Relaxed structures: Ca2CuO2Cl2

Films of Ca2CuO2Cl2 with (100) faces were cut to different thicknesses. Each has the bulk's composition, and bare surfaces. The in-plane lattice was held at the bulk's, and all atoms relaxed.

Ca2CuO2Cl2 (I4/mmm), relaxed in r2SCAN:
{"group": "I4/mmm", "cell": {"a": 3.838, "c": 15.305}, "sites": [["Ca", "4e", 0, 0, 0.3977], ["Cl", "4e", 0, 0, 0.1805], ["Cu", "2a", 0, 0, 0], ["O", "4c", 0, 0.5, 0]]}

The (100) surface of Ca2CuO2Cl2 (I4/mmm), 3.8 Å film, relaxed in r2SCAN:
14
Lattice="15.302 0 0 0 3.8383 0 0 0 14.9108" pbc="T T F"
O 7.651 0 5.628
Cu 7.651 1.919 5.59
Cl 4.378 1.919 6.06
Cl 10.924 1.919 6.06
Ca 5.99 0 7.191
Ca 9.312 0 7.191
O 0 0 7.409
O 7.651 1.919 7.502
Ca 1.661 1.919 7.719
Ca 13.641 1.919 7.719
Cl 3.273 0 8.851
Cl 12.029 0 8.851
Cu 0 0 9.321
O 0 1.919 9.282

The (100) surface of Ca2CuO2Cl2 (I4/mmm), 5.7 Å film, relaxed in r2SCAN:
21
Lattice="15.302 0 0 0 3.8383 0 0 0 16.8215" pbc="T T F"
O 0 0 6.407
Cl 4.442 1.919 6.428
Cl 10.86 1.919 6.428
Cu 7.651 1.919 6.518
O 7.651 0 6.637
Ca 1.624 1.919 6.649
Ca 13.678 1.919 6.649
Cu 0 0 8.411
Cl 2.625 0 8.411
Ca 6.032 0 8.411
Ca 9.27 0 8.411
Cl 12.677 0 8.411
O 0 1.919 8.411
O 7.651 1.919 8.411
O 7.651 0 10.185
Ca 1.624 1.919 10.173
Ca 13.678 1.919 10.173
Cu 7.651 1.919 10.304
O 0 0 10.414
Cl 4.442 1.919 10.394
Cl 10.86 1.919 10.394

The (100) surface of Ca2CuO2Cl2 (I4/mmm), 7.6 Å film, relaxed in r2SCAN:
28
Lattice="15.302 0 0 0 3.8383 0 0 0 18.7323" pbc="T T F"
Cu 7.651 1.919 5.913
O 7.651 0 6.02
Cl 4.315 1.919 6.362
Cl 10.987 1.919 6.362
O 0 0 6.961
Ca 1.579 1.919 7.216
Ca 13.723 1.919 7.216
Ca 6.047 0 7.689
Ca 9.255 0 7.689
O 7.651 1.919 7.878
Cl 2.632 0 8.891
Cl 12.67 0 8.891
Cu 0 0 8.954
O 0 1.919 8.951
O 7.651 0 9.781
Cl 5.019 1.919 9.841
Cu 7.651 1.919 9.778
Cl 10.283 1.919 9.841
O 0 0 10.854
Ca 1.604 1.919 11.044
Ca 13.699 1.919 11.044
Ca 6.072 0 11.516
Ca 9.23 0 11.516
O 7.651 1.919 11.772
Cl 3.336 0 12.37
Cl 11.966 0 12.37
O 0 1.919 12.713
Cu 0 0 12.819

The (100) surface of Ca2CuO2Cl2 (I4/mmm), 7.6 Å film, relaxed in PBEsol:
28
Lattice="14.9549 0 0 0 3.8215 0 0 0 18.7323" pbc="T T F"
Cu 7.477 1.911 5.977
O 7.477 0 6.083
Cl 4.252 1.911 6.375
Cl 10.703 1.911 6.375
O 0 0 6.907
Ca 1.56 1.911 7.178
Ca 13.395 1.911 7.178
Ca 5.891 0 7.754
Ca 9.063 0 7.754
O 7.477 1.911 7.939
Cl 2.608 0 8.839
Cl 12.347 0 8.839
Cu 0 0 8.895
O 0 1.911 8.901
O 7.477 0 9.831
Cu 7.477 1.911 9.837
Cl 4.869 1.911 9.893
Cl 10.086 1.911 9.893
O 0 0 10.793
Ca 1.586 1.911 10.978
Ca 13.369 1.911 10.978
Ca 5.917 0 11.554
Ca 9.038 0 11.554
O 7.477 1.911 11.825
Cl 3.225 0 12.357
Cl 11.73 0 12.357
O 0 1.911 12.649
Cu 0 0 12.756

The (100) surface of Ca2CuO2Cl2 (I4/mmm), 9.6 Å film, relaxed in r2SCAN:
35
Lattice="15.302 0 0 0 3.8383 0 0 0 20.6431" pbc="T T F"
O 0 0 6.409
Cl 4.499 1.919 6.453
Cu 7.651 1.919 6.478
Cl 10.803 1.919 6.453
O 7.651 0 6.6
Ca 1.631 1.919 6.722
Ca 13.671 1.919 6.722
Ca 6.05 0 8.269
Ca 9.252 0 8.269
Cu 0 0 8.379
O 0 1.919 8.4
O 7.651 1.919 8.413
Cl 2.686 0 8.507
Cl 12.616 0 8.507
O 0 0 10.322
O 7.651 0 10.322
Ca 1.569 1.919 10.322
Cl 4.871 1.919 10.322
Cu 7.651 1.919 10.322
Cl 10.431 1.919 10.322
Ca 13.733 1.919 10.322
Cl 2.686 0 12.136
Cl 12.616 0 12.136
O 0 1.919 12.243
O 7.651 1.919 12.23
Cu 0 0 12.264
Ca 6.05 0 12.374
Ca 9.252 0 12.374
Ca 1.631 1.919 13.921
Ca 13.671 1.919 13.921
O 7.651 0 14.044
O 0 0 14.234
Cl 4.499 1.919 14.19
Cu 7.651 1.919 14.165
Cl 10.803 1.919 14.19
